Relaxed structures: Be5Co

In Be5Co, every Co atom was replaced by Pd or Pt. Each began in the structure of Be5Co, and the atoms and the lattice relaxed within its symmetry.

Be5Co (F-43m), relaxed in PBEsol (Quantum ESPRESSO):
{"group": "F-43m", "cell": {"a": 5.748}, "sites": [["Be", "4c", 0.25, 0.25, 0.25], ["Be", "16e", 0.1256, 0.1256, 0.6256], ["Co", "4a", 0, 0, 0]]}

Be5Co (F-43m), relaxed in LDA (VASP):
{"group": "F-43m", "cell": {"a": 5.69}, "sites": [["Be", "4c", 0.25, 0.25, 0.25], ["Be", "16e", 0.1256, 0.1256, 0.6256], ["Co", "4a", 0, 0, 0]]}

Be5Pd (F-43m), relaxed in PBEsol (Quantum ESPRESSO):
{"group": "F-43m", "cell": {"a": 5.953}, "sites": [["Be", "4c", 0.25, 0.25, 0.25], ["Be", "16e", 0.1248, 0.1248, 0.6248], ["Pd", "4a", 0, 0, 0]]}

Be5Pd (F-43m), relaxed in LDA (VASP):
{"group": "F-43m", "cell": {"a": 5.897}, "sites": [["Be", "4c", 0.25, 0.25, 0.25], ["Be", "16e", 0.1248, 0.1248, 0.6248], ["Pd", "4a", 0, 0, 0]]}

Be5Pt (F-43m), relaxed in PBEsol (Quantum ESPRESSO):
{"group": "F-43m", "cell": {"a": 5.941}, "sites": [["Be", "4c", 0.25, 0.25, 0.25], ["Be", "16e", 0.1246, 0.1246, 0.6246], ["Pt", "4a", 0, 0, 0]]}

Be5Pt (F-43m), relaxed in LDA (VASP):
{"group": "F-43m", "cell": {"a": 5.897}, "sites": [["Be", "4c", 0.25, 0.25, 0.25], ["Be", "16e", 0.1245, 0.1245, 0.6245], ["Pt", "4a", 0, 0, 0]]}

Be5Pt (F-43m), held on the lattice of Be5Co, relaxed in PBEsol (Quantum ESPRESSO):
{"group": "F-43m", "cell": {"a": 5.748}, "sites": [["Be", "4c", 0.25, 0.25, 0.25], ["Be", "16e", 0.1244, 0.1244, 0.6244], ["Pt", "4a", 0, 0, 0]]}

Be5Pt (F-43m), held on the lattice of Be5Co, relaxed in LDA (VASP):
{"group": "F-43m", "cell": {"a": 5.69}, "sites": [["Be", "4c", 0.25, 0.25, 0.25], ["Be", "16e", 0.1243, 0.1243, 0.6243], ["Pt", "4a", 0, 0, 0]]}
